Relaxed structures: In4GaP5

One point defect at a time was put into In4GaP5: P vacancy (site 1 of 5); Ga-on-P antisite (site 2 of 5); Ga interstitial. The perfect cell has 30 atoms. Its lattice was held, and the atoms relaxed.

In4GaP5 (Cm), relaxed in PBEsol (VASP):
{"group": "Cm", "cell": {"a": 7.094, "b": 4.095, "c": 16.916, "beta": 98.03}, "sites": [["Ga", "2a", 0.1002, 0.5, 0.8005], ["In", "2a", 0.2023, 0, 0.607], ["In", "2a", 0.3008, 0.5, 0.4025], ["In", "2a", 0.3993, 0, 0.198], ["In", "2a", 0.4979, 0.5, 0.9935], ["P", "2a", 0.0483, 0, 0.145], ["P", "2a", 0.147, 0.5, 0.9409], ["P", "2a", 0.2532, 0, 0.7593], ["P", "2a", 0.3512, 0.5, 0.5539], ["P", "2a", 0.4498, 0, 0.3494]]}

A neutral P vacancy (site 1 of 5) in In4GaP5 (Cm), 30-atom cell, spin-polarized, relaxed in PBEsol (VASP):
29
Lattice="0 7.0936 0 6.1432 3.5468 0 -2.0477 -1.1823 -16.7503" pbc="T T T"
In -2.033 -1.167 -16.699
In 0.021 2.37 -16.699
P 0.058 4.763 -15.87
P 4.078 4.763 -15.85
P 2.068 8.244 -15.85
Ga 0.036 4.75 -13.482
Ga 4.069 4.754 -13.469
Ga 2.056 8.24 -13.469
P -0.012 0.013 -12.756
P 2.053 3.53 -12.756
P 4.116 7.106 -12.737
In -0.004 0.006 -10.174
In 2.051 3.54 -10.174
In 4.109 7.102 -10.148
P 2.043 5.909 -9.27
P 0.013 2.361 -9.236
P 4.099 2.378 -9.236
In 0.004 2.372 -6.659
In 2.034 5.903 -6.698
In 4.104 9.458 -6.659
P 4.086 4.762 -5.763
P 2.071 8.251 -5.763
P -0.018 4.719 -5.725
In 4.021 4.999 -3.178
In 2.244 8.076 -3.178
In -0.243 4.589 -3.121
P -0.051 0.022 -2.474
P 2.042 3.491 -2.474
In 4.127 7.112 -0.193

A neutral Ga-on-P antisite (site 2 of 5) in In4GaP5 (Cm), 30-atom cell, spin-polarized, relaxed in PBEsol (VASP):
30
Lattice="0 7.0936 0 6.1432 3.5468 0 -2.0477 -1.1823 -16.7503" pbc="T T T"
In -0.016 2.355 -16.611
In -2.026 5.899 -16.608
In 2.047 5.936 -16.608
P 2.048 1.201 -15.742
P 0.017 4.72 -15.742
P 4.082 4.721 -15.75
Ga 2.046 1.186 -13.402
Ga 0.002 4.726 -13.402
Ga 4.091 4.726 -13.411
P -0.006 0.001 -12.751
P 4.093 7.088 -12.751
P 2.049 3.548 -12.735
In -0.021 0.007 -10.215
In 2.062 3.555 -10.199
In 4.091 7.072 -10.215
P 0.01 2.37 -9.333
P 2.025 5.923 -9.334
P 4.094 9.433 -9.334
In 0.002 2.366 -6.814
In 2.05 5.916 -6.814
In 4.101 9.458 -6.814
P 2.045 1.186 -5.859
P 0.002 4.725 -5.859
Ga 4.088 4.725 -5.719
In 2.051 1.184 -3.297
In 0.003 4.731 -3.297
In 4.104 4.734 -3.195
P 2.032 3.538 -2.38
P 0.024 7.083 -2.375
P 4.098 7.12 -2.375

A neutral Ga interstitial in In4GaP5 (Cm), 30-atom cell, spin-polarized, relaxed in PBEsol (VASP):
31
Lattice="0 7.0936 0 6.1432 3.5468 0 -2.0477 -1.1823 -16.7503" pbc="T T T"
In 0.001 2.368 -16.652
In 4.102 2.368 -16.661
In 2.051 5.91 -16.652
P 2.054 1.186 -15.807
P 0.002 4.734 -15.796
P 4.101 4.729 -15.796
Ga 2.017 1.165 -13.475
Ga 0.025 4.714 -13.458
Ga 4.094 4.758 -13.458
P 0.067 0.038 -12.748
P 1.99 3.568 -12.748
P 4.085 7.033 -12.748
Ga 4.108 2.372 -11.914
In 0.077 0.045 -10.141
In 1.968 3.588 -10.144
In 4.091 7.004 -10.144
P 4.093 2.363 -9.295
P -0.004 2.365 -9.206
P 2.046 5.908 -9.206
In -0.001 2.364 -6.665
In 4.091 2.362 -6.711
In 2.047 5.91 -6.665
P 2.051 1.184 -5.825
P -0.006 4.732 -5.828
P 4.095 4.722 -5.828
In 2.052 1.184 -3.293
In -0.003 4.729 -3.296
In 4.094 4.726 -3.296
P 0.002 0.001 -2.434
P 2.046 3.548 -2.431
P 4.096 7.091 -2.431
